Relaxed structures: Cu2BiSbS4

In Cu2BiSbS4, one Sb atom in 4 was replaced by Mg or Pb. All runs used one cell of 32 atoms, in which the atoms and the lattice relaxed.

Mg substituting for Sb in Cu2BiSbS4 (Pmn21), 1 in 4, relaxed in PBEsol:
32
Lattice="-6.1409 3.8289 0.023 6.1409 3.8289 -0.023 0.0546 3.8289 -13.9081" pbc="T T T"
Bi 4.787 6.729 -13.162
Bi -1.354 6.672 -13.139
S 2.247 6.776 -12.654
S -3.894 6.625 -12.631
Cu 1.585 4.786 -11.667
Cu 1.504 8.615 -11.543
S -0.663 4.786 -11.395
S -0.733 8.615 -11.384
S 2.33 4.786 -9.481
S 2.344 8.615 -9.433
Cu -1.541 4.786 -9.324
Cu -1.562 8.615 -9.299
S -0.752 2.873 -8.337
S -0.752 6.699 -8.337
Sb -4.475 6.711 -7.778
Sb 1.666 6.69 -7.801
Bi -1.715 4.786 -6.119
Bi 4.457 4.786 -6.142
S 0.821 4.786 -5.588
S 0.846 8.615 -5.572
Cu 1.507 2.891 -4.498
Cu 1.507 6.681 -4.498
S -2.379 2.869 -4.398
S -2.379 6.703 -4.398
Cu -1.432 2.898 -2.375
Cu -1.432 6.674 -2.375
S 0.812 2.993 -2.344
S 0.812 6.579 -2.344
S -2.322 4.786 -1.417
S 4.063 4.786 -1.382
Sb -4.777 4.786 -0.923
Mg 1.746 4.786 -0.794

Pb substituting for Sb in Cu2BiSbS4 (Pmn21), 1 in 4, relaxed in PBEsol:
32
Lattice="-6.1118 3.8497 -0.008 6.1118 3.8497 0.008 -0.0186 3.8497 -14.1549" pbc="T T T"
Bi -1.407 6.724 -13.322
Bi 4.705 6.75 -13.314
S -3.884 6.743 -12.669
S 2.228 6.731 -12.661
Cu 1.559 4.812 -11.689
Cu 1.551 8.662 -11.669
S -0.692 4.812 -11.602
S -0.705 8.662 -11.583
S 2.332 4.812 -9.559
Cu -1.517 4.812 -9.5
Cu -1.521 8.662 -9.48
S 2.338 8.662 -9.549
S -0.754 2.894 -8.496
S -0.754 6.731 -8.496
Sb -4.457 6.737 -7.928
Sb 1.655 6.737 -7.92
Bi 4.383 4.812 -6.258
Bi -1.701 4.812 -6.241
S 0.814 8.662 -5.784
S 0.821 4.812 -5.703
Cu 1.504 2.861 -4.697
Cu 1.504 6.763 -4.697
S -2.362 2.879 -4.527
S -2.362 6.745 -4.527
S 0.706 2.828 -2.594
S 0.706 6.797 -2.594
Cu -1.542 2.848 -2.416
Cu -1.542 6.776 -2.416
S -2.302 4.812 -1.477
S 3.871 4.812 -1.322
Sb -4.762 4.812 -1.075
Pb 1.291 4.812 -0.713
